Trigonal BaZrWO6 from first principles

This crystal was built from SrPtWO6 (P312) by replacing Sr by Ba, then replacing Pt by Zr.

Method
We optimised the atoms and lattice with plane-wave r2SCAN in our DFT code, keeping the symmetry. For comparison we relaxed it with the hybrid HSE06 (our DFT code) and PBEsol (our DFT code).

Computing times, on virtual CPUs of a shared AMD EPYC server
Method | k-points | One run
r2SCAN (our DFT code) | 5×5×4 | 34 s on 1 CPU
PBEsol (our DFT code) | 5×5×4 | 20 s on 1 CPU
r2SCAN+rVV10 (our DFT code) | 5×5×4 | 20 s on 1 CPU
MS1 (VASP) | 5×5×4 | not given
DD-RSH-CAM (VASP) | 3×3×2 | not given
HSE06 (our DFT code) | 3×3×3 | 42 s on 1 CPU
One run is the wall time to compute the 9-atom cell from scratch, at fixed geometry with those k-points, plus any analysis of its bands, orbitals and charges, which differs between methods. One run of DD-RSH-CAM (VASP) leaves out the run for its permittivity. Semilocal runs correct the energies, forces and stresses of HSE06 (our DFT code) for a coarse k-mesh, and a single run's time leaves them out.

Spin-orbit coupling is left out of the properties listed below, though the crystal holds W. The HSE06 k-mesh is coarse, which can put its gap about 0.05 eV off.

Structure
The crystal is trigonal (P312). Its primitive cell in JSON:
{"lattice_angstrom": [[5.4149, 0.0, 0.0], [-2.7075, 4.6895, 0.0], [0.0, 0.0, 5.639]], "species": ["O", "O", "O", "O", "O", "O", "Ba", "W", "Zr"], "fractional": [[0.4016, 0.0225, 0.3035], [0.9775, 0.3791, 0.3035], [0.6209, 0.5984, 0.3035], [0.9775, 0.5984, 0.6965], [0.6209, 0.0225, 0.6965], [0.4016, 0.3791, 0.6965], [0.0, 0.0, 0.0], [0.6667, 0.3333, 0.5], [0.3333, 0.6667, 0.5]]}

Stability
At 0 K, r2SCAN finds no imaginary vibration at the zone centre.

Properties
Property | Method and value
Band gap (eV) | r2SCAN gives 3.83, HSE06 gives 4.95, PBEsol gives 3.42
Formation energy (eV/atom) | r2SCAN gives −3.075, HSE06 gives −2.915, PBEsol gives −2.904
Volume per atom (Å³) | r2SCAN gives 15.91, HSE06 gives 15.88, PBEsol gives 15.63
Mean static permittivity | r2SCAN gives 17.3, PBEsol gives 18.3

In r2SCAN the gap is direct; the valence edge is mainly O p; the conduction edge is mainly W d. The hybrid DD-RSH-CAM in the program VASP disagrees on the band gap, giving 6.34 eV.